Relaxed structures: NiO2

In NiO2, every O atom was replaced by S or Se. Each began in the structure of NiO2, and the atoms and the lattice relaxed within its symmetry.

NiO2 (P63mc), relaxed in rVV10 (our DFT code):
{"group": "P6_3mc", "cell": {"a": 2.843, "c": 8.606}, "sites": [["Ni", "2b", "1/3", "2/3", 0], ["O", "2a", 0, 0, 0.1103], ["O", "2b", "1/3", "2/3", 0.3898]]}

NiO2 (P63mc), relaxed in LDA (Quantum ESPRESSO):
{"group": "P6_3mc", "cell": {"a": 2.767, "c": 8.411}, "sites": [["Ni", "2b", "1/3", "2/3", 0], ["O", "2a", 0, 0, 0.1098], ["O", "2b", "1/3", "2/3", 0.3903]]}

NiO2 (P63mc), relaxed in r2SCAN+rVV10 (our DFT code):
{"group": "P6_3mc", "cell": {"a": 2.772, "c": 8.68}, "sites": [["Ni", "2b", "1/3", "2/3", 0], ["O", "2a", 0, 0, 0.1083], ["O", "2b", "1/3", "2/3", 0.3918]]}

NiO2 (P63mc), relaxed in HSE06+D3(BJ) (our DFT code):
{"group": "P6_3mc", "cell": {"a": 2.75, "c": 8.854}, "sites": [["Ni", "2b", "1/3", "2/3", 0], ["O", "2a", 0, 0, 0.105], ["O", "2b", "1/3", "2/3", 0.395]]}

NiS2 (P63mc), relaxed in r2SCAN+D3(BJ) (our DFT code):
{"group": "P6_3mc", "cell": {"a": 3.323, "c": 10.11}, "sites": [["Ni", "2b", "1/3", "2/3", 0.9999], ["S", "2a", 0, 0, 0.1156], ["S", "2b", "1/3", "2/3", 0.3846]]}

NiS2 (P63mc), relaxed in rVV10 (our DFT code):
{"group": "P6_3mc", "cell": {"a": 3.395, "c": 10.094}, "sites": [["Ni", "2b", "1/3", "2/3", 0.9999], ["S", "2a", 0, 0, 0.1171], ["S", "2b", "1/3", "2/3", 0.3832]]}

NiS2 (P63mc), relaxed in HSE06+D3(BJ) (our DFT code):
{"group": "P6_3mc", "cell": {"a": 3.284, "c": 9.838}, "sites": [["Ni", "2b", "1/3", "2/3", 0.9999], ["S", "2a", 0, 0, 0.1185], ["S", "2b", "1/3", "2/3", 0.3817]]}

NiSe2 (P63mc), relaxed in r2SCAN+D3(BJ) (our DFT code):
{"group": "P6_3mc", "cell": {"a": 3.517, "c": 10.36}, "sites": [["Ni", "2b", "1/3", "2/3", 0.9999], ["Se", "2a", 0, 0, 0.1189], ["Se", "2b", "1/3", "2/3", 0.3813]]}

NiSe2 (P63mc), relaxed in rVV10 (our DFT code):
{"group": "P6_3mc", "cell": {"a": 3.604, "c": 10.413}, "sites": [["Ni", "2b", "1/3", "2/3", 0], ["Se", "2a", 0, 0, 0.1201], ["Se", "2b", "1/3", "2/3", 0.3801]]}

NiSe2 (P63mc), relaxed in LDA (Quantum ESPRESSO):
{"group": "P6_3mc", "cell": {"a": 3.495, "c": 9.826}, "sites": [["Ni", "2b", "1/3", "2/3", 0], ["Se", "2a", 0, 0, 0.1225], ["Se", "2b", "1/3", "2/3", 0.3776]]}

NiSe2 (P63mc), relaxed in r2SCAN+rVV10 (our DFT code):
{"group": "P6_3mc", "cell": {"a": 3.521, "c": 10.409}, "sites": [["Ni", "2b", "1/3", "2/3", 0.9999], ["Se", "2a", 0, 0, 0.1184], ["Se", "2b", "1/3", "2/3", 0.3818]]}

NiSe2 (P63mc), relaxed in HSE06+D3(BJ) (our DFT code):
{"group": "P6_3mc", "cell": {"a": 3.476, "c": 9.967}, "sites": [["Ni", "2b", "1/3", "2/3", 0], ["Se", "2a", 0, 0, 0.1228], ["Se", "2b", "1/3", "2/3", 0.3773]]}
